Crystal record: AgPbLaTeO6 (F-43m)

AgPbLaTeO6 was built from LiBaPrTeO6 (F-43m) by replacing Pr by La, then replacing Li by Ag, then replacing Ba by Pb.

How was it computed?
Structure relaxed by r2SCAN in our DFT code. Also run on that structure: the hybrid HSE06@PBE (GPAW). Relaxed separately: PBE (our DFT code).

Computing times, on virtual CPUs of a shared Intel Xeon (Granite Rapids) server
Method | k-points | One run
r2SCAN (our DFT code) | 5×5×5 | 26 s on 1 CPU
r2SCAN (GPAW) | 5×5×5 | not given
PBE (our DFT code) | 5×5×5 | 13 s on 1 CPU
mBJ (VASP) | 5×5×5 | not given
HSE06@PBE (GPAW) | 3×3×3 | not given
One run is the wall time to compute the 10-atom cell from scratch, at fixed geometry with those k-points, plus any analysis of its bands, orbitals and charges, which differs between methods.

A machine-learned potential finds that this structure, once disturbed, distorts and gains at least 196 meV per atom. Spin-orbit coupling is left out of the properties listed below, though the crystal holds Pb and Te.

Where are the atoms?
The crystal is cubic (F-43m). Its primitive cell in JSON:
{"lattice_angstrom": [[0.0, 4.1506, 4.1506], [4.1506, 0.0, 4.1506], [4.1506, 4.1506, 0.0]], "species": ["Ag", "O", "O", "O", "O", "O", "O", "Te", "Pb", "La"], "fractional": [[0.0, 0.0, 0.0], [0.7303, 0.2697, 0.2697], [0.7303, 0.7303, 0.2697], [0.7303, 0.2697, 0.7303], [0.2697, 0.7303, 0.2697], [0.2697, 0.2697, 0.7303], [0.2697, 0.7303, 0.7303], [0.5, 0.5, 0.5], [0.75, 0.75, 0.75], [0.25, 0.25, 0.25]]}

What does the calculation predict?
Property | Method and value
Band gap (eV) | r2SCAN gives 0.87, HSE06@PBE gives 2.64, PBE gives 0.26
Formation energy (eV/atom) | r2SCAN gives −1.527, PBE gives −1.314
Volume per atom (Å³) | r2SCAN gives 14.30, PBE gives 14.73
Harmonic-mean electron mass (m_e) | r2SCAN gives 0.702

In r2SCAN the gap is direct; the valence edge is mainly Ag d and O p; the conduction edge is mainly La f and Te s.

What is known of its stability?
At 0 K, PBE finds it unstable, with imaginary vibration at the zone centre (down to 249i cm⁻¹).